Relaxed structures: Sr2BiTaO6

Hydrostatic pressure was applied to Sr2BiTaO6. The atoms and the lattice relaxed at each pressure.

Sr2BiTaO6 (Pmm2), unstable to distortion according to a learned potential, relaxed in vdW-DF2 (SIESTA):
{"group": "Pmm2", "cell": {"a": 4.035, "b": 7.875, "c": 5.686}, "sites": [["Bi", "1d", 0.5, 0.5, 0.3965], ["O", "1a", 0, 0, 0.3938], ["O", "1b", 0, 0.5, 0.5831], ["O", "1c", 0.5, 0, 0.0433], ["O", "1d", 0.5, 0.5, 0.9951], ["O", "2h", 0.5, 0.2072, 0.563], ["Sr", "2g", 0, 0.2569, 0.8502], ["Ta", "1c", 0.5, 0, 0.3813]]}

Sr2BiTaO6 (Pmm2), at 2 GPa, relaxed in PBEsol (VASP):
{"group": "Pmm2", "cell": {"a": 3.957, "b": 7.698, "c": 5.301}, "sites": [["Bi", "1d", 0.5, 0.5, 0.3926], ["O", "1a", 0, 0, 0.4321], ["O", "1b", 0, 0.5, 0.5674], ["O", "1c", 0.5, 0, 0.0404], ["O", "1d", 0.5, 0.5, 0.9744], ["O", "2h", 0.5, 0.2171, 0.5621], ["Sr", "2g", 0, 0.2606, 0.848], ["Ta", "1c", 0.5, 0, 0.3925]]}

Sr2BiTaO6 (Pmm2), at 2 GPa, relaxed in vdW-DF2 (SIESTA):
{"group": "Pmm2", "cell": {"a": 4.006, "b": 7.752, "c": 5.643}, "sites": [["Bi", "1d", 0.5, 0.5, 0.4008], ["O", "1a", 0, 0, 0.3759], ["O", "1b", 0, 0.5, 0.5888], ["O", "1c", 0.5, 0, 0.0334], ["O", "1d", 0.5, 0.5, 0.9955], ["O", "2h", 0.5, 0.206, 0.5646], ["Sr", "2g", 0, 0.255, 0.8602], ["Ta", "1c", 0.5, 0, 0.3756]]}

Sr2BiTaO6 (Pmm2), at 4 GPa, relaxed in PBEsol (VASP):
{"group": "Pmm2", "cell": {"a": 3.945, "b": 7.613, "c": 5.236}, "sites": [["Bi", "1d", 0.5, 0.5, 0.3963], ["O", "1a", 0, 0, 0.4174], ["O", "1b", 0, 0.5, 0.5709], ["O", "1c", 0.5, 0, 0.0311], ["O", "1d", 0.5, 0.5, 0.9723], ["O", "2h", 0.5, 0.2163, 0.5651], ["Sr", "2g", 0, 0.2591, 0.8565], ["Ta", "1c", 0.5, 0, 0.3884]]}

Sr2BiTaO6 (Pmm2), at 4 GPa, relaxed in vdW-DF2 (SIESTA):
{"group": "Pmm2", "cell": {"a": 3.985, "b": 7.661, "c": 5.599}, "sites": [["Bi", "1d", 0.5, 0.5, 0.402], ["O", "1a", 0, 0, 0.3674], ["O", "1b", 0, 0.5, 0.5904], ["O", "1c", 0.5, 0, 0.028], ["O", "1d", 0.5, 0.5, 0.9935], ["O", "2h", 0.5, 0.2058, 0.5666], ["Sr", "2g", 0, 0.254, 0.8658], ["Ta", "1c", 0.5, 0, 0.3736]]}

Sr2BiTaO6 (Pmm2), at 6 GPa, relaxed in PBEsol (VASP):
{"group": "Pmm2", "cell": {"a": 3.938, "b": 7.559, "c": 5.163}, "sites": [["Bi", "1d", 0.5, 0.5, 0.3982], ["O", "1a", 0, 0, 0.4104], ["O", "1b", 0, 0.5, 0.5721], ["O", "1c", 0.5, 0, 0.0244], ["O", "1d", 0.5, 0.5, 0.9682], ["O", "2h", 0.5, 0.2163, 0.5672], ["Sr", "2g", 0, 0.2582, 0.8625], ["Ta", "1c", 0.5, 0, 0.3869]]}

Sr2BiTaO6 (Pmm2), at 6 GPa, relaxed in vdW-DF2 (SIESTA):
{"group": "Pmm2", "cell": {"a": 3.97, "b": 7.592, "c": 5.545}, "sites": [["Bi", "1d", 0.5, 0.5, 0.4026], ["O", "1a", 0, 0, 0.3621], ["O", "1b", 0, 0.5, 0.5911], ["O", "1c", 0.5, 0, 0.0238], ["O", "1d", 0.5, 0.5, 0.9904], ["O", "2h", 0.5, 0.2059, 0.5685], ["Sr", "2g", 0, 0.2532, 0.8699], ["Ta", "1c", 0.5, 0, 0.3728]]}

Sr2BiTaO6 (Pmm2), at 8 GPa, relaxed in PBEsol (VASP):
{"group": "Pmm2", "cell": {"a": 3.946, "b": 7.588, "c": 5.02}, "sites": [["Bi", "1d", 0.5, 0.5, 0.399], ["O", "1a", 0, 0, 0.4191], ["O", "1b", 0, 0.5, 0.5693], ["O", "1c", 0.5, 0, 0.019], ["O", "1d", 0.5, 0.5, 0.9576], ["O", "2h", 0.5, 0.2181, 0.5667], ["Sr", "2g", 0, 0.2586, 0.8658], ["Ta", "1c", 0.5, 0, 0.3905]]}

Sr2BiTaO6 (Pmm2), at 8 GPa, relaxed in vdW-DF2 (SIESTA) (doubtful: it relaxed to a cell whose proportions differ from the given one's by over 8%):
{"group": "Pmm2", "cell": {"a": 3.956, "b": 7.525, "c": 5.499}, "sites": [["Bi", "1d", 0.5, 0.5, 0.4024], ["O", "1a", 0, 0, 0.3583], ["O", "1b", 0, 0.5, 0.591], ["O", "1c", 0.5, 0, 0.0203], ["O", "1d", 0.5, 0.5, 0.9876], ["O", "2h", 0.5, 0.2062, 0.5706], ["Sr", "2g", 0, 0.2526, 0.8734], ["Ta", "1c", 0.5, 0, 0.372]]}
